Relaxed structures: TaPtS2Se2

Hydrostatic pressure was applied to TaPtS2Se2. The atoms and the lattice relaxed at each pressure.

TaPtS2Se2 (P2/m), unstable to distortion according to a learned potential, relaxed in rev-vdW-DF2 (VASP):
{"group": "P2/m", "cell": {"a": 5.745, "b": 3.583, "c": 6.092, "beta": 90.68}, "sites": [["Pt", "1a", 0, 0, 0], ["S", "2n", 0.2287, 0.5, 0.164], ["Se", "2m", 0.28, 0, 0.6701], ["Ta", "1f", 0, 0.5, 0.5]]}

TaPtS2Se2 (P2/m), at 2 GPa, relaxed in r2SCAN+D3(BJ) (VASP):
{"group": "P2/m", "cell": {"a": 5.599, "b": 3.555, "c": 6.052, "beta": 90.7}, "sites": [["Pt", "1a", 0, 0, 0], ["S", "2n", 0.2323, 0.5, 0.1638], ["Se", "2m", 0.2826, 0, 0.6716], ["Ta", "1f", 0, 0.5, 0.5]]}

TaPtS2Se2 (P2/m), at 2 GPa, relaxed in rev-vdW-DF2 (VASP):
{"group": "P2/m", "cell": {"a": 5.57, "b": 3.558, "c": 6.037, "beta": 91.11}, "sites": [["Pt", "1a", 0, 0, 0], ["S", "2n", 0.2373, 0.5, 0.1643], ["Se", "2m", 0.291, 0, 0.6701], ["Ta", "1f", 0, 0.5, 0.5]]}

TaPtS2Se2 (P2/m), at 4 GPa, relaxed in r2SCAN+D3(BJ) (VASP):
{"group": "P2/m", "cell": {"a": 5.482, "b": 3.534, "c": 6.007, "beta": 90.93}, "sites": [["Pt", "1a", 0, 0, 0], ["S", "2n", 0.2382, 0.5, 0.1637], ["Se", "2m", 0.29, 0, 0.6715], ["Ta", "1f", 0, 0.5, 0.5]]}

TaPtS2Se2 (P2/m), at 4 GPa, relaxed in rev-vdW-DF2 (VASP):
{"group": "P2/m", "cell": {"a": 5.473, "b": 3.536, "c": 5.976, "beta": 91.53}, "sites": [["Pt", "1a", 0, 0, 0], ["S", "2n", 0.2432, 0.5, 0.1643], ["Se", "2m", 0.2989, 0, 0.6697], ["Ta", "1f", 0, 0.5, 0.5]]}

TaPtS2Se2 (P2/m), at 8 GPa, relaxed in r2SCAN+D3(BJ) (VASP):
{"group": "P2/m", "cell": {"a": 5.341, "b": 3.496, "c": 5.912, "beta": 91.46}, "sites": [["Pt", "1a", 0, 0, 0], ["S", "2n", 0.2468, 0.5, 0.1631], ["Se", "2m", 0.3019, 0, 0.67], ["Ta", "1f", 0, 0.5, 0.5]]}

TaPtS2Se2 (P2/m), at 8 GPa, relaxed in rev-vdW-DF2 (VASP):
{"group": "P2/m", "cell": {"a": 5.412, "b": 3.485, "c": 5.774, "beta": 93.12}, "sites": [["Pt", "1a", 0, 0, 0], ["S", "2n", 0.2523, 0.5, 0.1623], ["Se", "2m", 0.3171, 0, 0.664], ["Ta", "1f", 0, 0.5, 0.5]]}
